Ba2CaC3N6 (C2/m)

Ba2CaC3N6 was modelled from CaCN2 (R-3m) by replacing 66.7% of the Ca by Ba in an ordered pattern.

Method
PBEsol: plane-wave DFT (VASP), gave the structure
HSE06: hybrid DFT (VASP), at the PBEsol geometry
mTASK: meta-GGA DFT (VASP), at the PBEsol geometry

Computing times, on virtual CPUs of a shared Intel Xeon server
Method | k-points | One run
PBEsol (VASP) | 6×5×5 | 6.5 min on 1 CPU
mTASK (VASP) | 6×5×5 | 15 min on 2 CPUs
HSE06 (VASP) | 3×3×3 | 4.5 min on 16 CPUs
HSE06+BSE (VASP) | 5×5×5 | 50 min on 16 CPUs
One run is the wall time to compute the 12-atom cell from scratch, at fixed geometry with those k-points, plus any analysis of its bands, orbitals and charges, which differs between methods. The time of a method with +BSE in its name includes its semilocal bands and screening, but not the run whose gap it borrows.

The formation energy's elemental references include diamond-cubic C. mTASK is a more strongly nonlocal form of the meta-GGA TASK, made for the gaps of low-dimensional materials.

Structure
The crystal is monoclinic (C2/m). Its primitive cell in fractional coordinates:
a, b, c = 5.574, 7.019, 7.011 Å; α, β, γ = 59.96°, 102.76°, 116.17°
C 0.5 0.483 0.034
C 0.5 0.8333 0.3333
C 0.5 0.1837 0.6327
N 0.255 0.1219 0.6341
N 0.255 0.4227 0.0325
N 0.2545 0.7247 0.3333
N 0.745 0.5447 0.0325
N 0.7455 0.942 0.3333
N 0.745 0.2439 0.6341
Ba 0 0.0006 0.9988
Ba 0 0.6661 0.6678
Ca 0 0.3333 0.3333

Ba has 6 N at 2.76 to 2.77 Å; Ca has 6 N at 2.46 to 2.47 Å.

Properties
Property | Method and value
Band gap (eV) | PBEsol gives 3.05, HSE06 gives 4.27, mTASK gives 5.67
Formation energy (eV/atom) | PBEsol gives −0.889
Volume per atom (Å³) | PBEsol gives 17.76
Mean static permittivity | PBEsol gives 9.4
Harmonic-mean electron mass (m_e) | PBEsol gives 0.581
Harmonic-mean hole mass (m_e) | PBEsol gives 1.01

In PBEsol the gap is indirect; the valence edge is mainly N p; the conduction edge is mainly N s and Ba d. Excitons were added by the Bethe-Salpeter equation (HSE06+BSE, in VASP), on PBEsol bands moved rigidly to the gap of HSE06. A supercell's folded zone can make an indirect gap and its exciton count as direct. In tests, such excitons' binding energies lay up to 35% above those of published calculations. The ions are held still. In a polar crystal their screening weakens the real binding, at times severalfold if it is well under 1 eV. The equation's k-mesh and limited bands can put its refractive index 5% off, or 10% near the absorption edge. HSE06's gap is often 1 to 3 eV too narrow in a wide-gap crystal, and about 1 eV in a thin film, which puts the excitons too low by as much, and an index up to 15% too high. In HSE06+BSE, the lowest direct exciton's binding energy is 0.71 eV and the mean refractive index at 589 nm is 1.95. The binding energy counts from the smallest direct gap, and that exciton is dark or weak.

Stability
At 0 K, PBEsol finds almost no stiffness against one strain. Its PBEsol energy of mixing from CaCN2 and BaCN2 in the R-3m structure is +9 meV/atom.